Computed properties of ZrTi3B2S2 (P3m1)

This crystal was derived from ZrTi3C2S2 (P3m1) by replacing C by B.

Our DFT code relaxed the cell in r2SCAN, with our DFT code's soft PAW datasets, plane waves to 500 eV, Gaussian smearing of 0.1 eV. A copy was also relaxed with the hybrid HSE06 (our DFT code) and PBEsol (our DFT code).

Computing times, on virtual CPUs of a shared AMD EPYC server
Method | k-points | One run
r2SCAN (our DFT code) | 13×13×3 | 64 s on 1 CPU
PBEsol (our DFT code) | 13×13×3 | 40 s on 1 CPU
r2SCAN-L (VASP) | 13×13×3 | not given
HSE06 (our DFT code) | 11×11×3 | 95 s on 4 CPUs
HSE12s (our DFT code) | 11×11×3 | 1.8 min on 4 CPUs
One run is the wall time to compute the 8-atom cell from scratch, at fixed geometry with those k-points, plus any analysis of its bands, orbitals and charges, which differs between methods.

The formation energy's elemental references include the S8 molecule. The resistivity is only the part that phonons cause in a perfect, ordered crystal, by the Boltzmann equation with harmonic phonons and no thermal expansion. In tests, half of 74 compounds measured 1.1 to 2 times r2SCAN's value, or 1.2 to 2.1 times PBEsol's, in part from their defects. A quarter measured more, carbides often several times as much, and a few about a third less than was computed. The mean over directions is the inverse of the mean conductivity, and is near a polycrystal's value. HSE06 tends to make a metal's bands too wide and its moments too large, so a GGA is often nearer to measurement.

The crystal is trigonal, P3m1 (No. 156), with a = 3.349 Å, c = 11.618 Å. Its sites are B 1c (2/3, 1/3, 0.4039), 1c (2/3, 1/3, 0.8873); S 1a (0, 0, 0.6460), 1b (1/3, 2/3, 0.1619); Ti 1a (0, 0, 0.3029), 1b (1/3, 2/3, 0.5058), 1b (1/3, 2/3, 0.7874); Zr 1a (0, 0, 0.0047).

Method | Formation energy (eV/atom) | Volume per atom (Å³) | Resistivity from phonons at 300 K (mean over directions), in μΩ cm | Bulk modulus (GPa)
r2SCAN | −1.256 | 14.11 | 28.9 | n/a
HSE06 | −1.238 | 13.85 | n/a | n/a
PBEsol | −1.190 | 13.65 | 30.0 | 162

It has no band gap in r2SCAN, and the states at the Fermi level are mainly Ti d. It has none in HSE06 or HSE12s either.

At 0 K, r2SCAN finds no imaginary vibration in a supercell of 400 atoms.